Computed properties of Ag5H4F (R-3m)

Ag5H4F was modelled from K5H4F (R-3m) by replacing K by Ag.

Method
r2SCAN: meta-GGA DFT (our DFT code), gave the structure
HSE06: hybrid DFT (our DFT code), at the r2SCAN geometry
PBEsol: plane-wave DFT (our DFT code), relaxed for itself
SevenNet-l3i5: machine-learned potential, relaxed for itself

Computing times, on virtual CPUs of a shared AMD EPYC server
Method | k-points | One run
r2SCAN (our DFT code) | 7×7×7 | 43 s on 1 CPU
PBEsol (our DFT code) | 7×7×7 | 28 s on 1 CPU
OFR2 (VASP) | 7×7×7 | not given
r2SCAN+D3(BJ) (our DFT code) | 7×7×7 | 24 s on 1 CPU
Hartree-Fock (our DFT code) | 4×4×4 | 76 s on 1 CPU
HSE06 (our DFT code) | 5×5×5 | 42 s on 2 CPUs
SevenNet-l3i5 | n/a | under 1 s on 1 CPU
One run is the wall time to compute the 10-atom cell from scratch, at fixed geometry with those k-points, plus any analysis of its bands, orbitals and charges, which differs between methods. Semilocal runs correct the energies, forces and stresses of HSE06 (our DFT code) for a coarse k-mesh, and a single run's time leaves them out.

A machine-learned potential finds that this structure, once disturbed, distorts and gains at least 73 meV per atom. The HSE06 k-mesh is coarse, which can put its gap about 0.05 eV off.

Structure
Trigonal, R-3m (No. 166, hexagonal axes), with a = 3.162 Å, c = 38.666 Å
H 6c (0, 0, 0.1027), 6c (0, 0, 0.2998)
F 3b (0, 0, 1/2)
Ag 3a (0, 0, 0), 6c (0, 0, 0.2119), 6c (0, 0, 0.3951)

Properties
Property | r2SCAN | HSE06 | PBEsol | SevenNet-l3i5
Band gap (eV) | 0.36 | 0.65 | 0.00 | n/a
Formation energy (eV/atom) | −0.001 | n/a | −0.004 | 0.044
Volume per atom (Å³) | 11.16 | n/a | 10.75 | 11.72
Harmonic-mean electron mass (m_e) | 0.079 | 0.106 | n/a | n/a
Harmonic-mean hole mass (m_e) | 0.26 | 0.26 | n/a | n/a
Highest TO phonon at Γ (cm⁻¹) | n/a | n/a | 687 | 795

In r2SCAN the valence edge is mainly H s and Ag d; the conduction edge is mainly Ag p and Ag s. Hartree-Fock typically makes a semiconductor's gap 5.9 eV too wide. Hartree-Fock in our DFT code disagrees on the band gap, giving 6.51 eV.

Stability
At 0 K, PBEsol finds it unstable, with imaginary vibration at the zone centre (down to 391i cm⁻¹).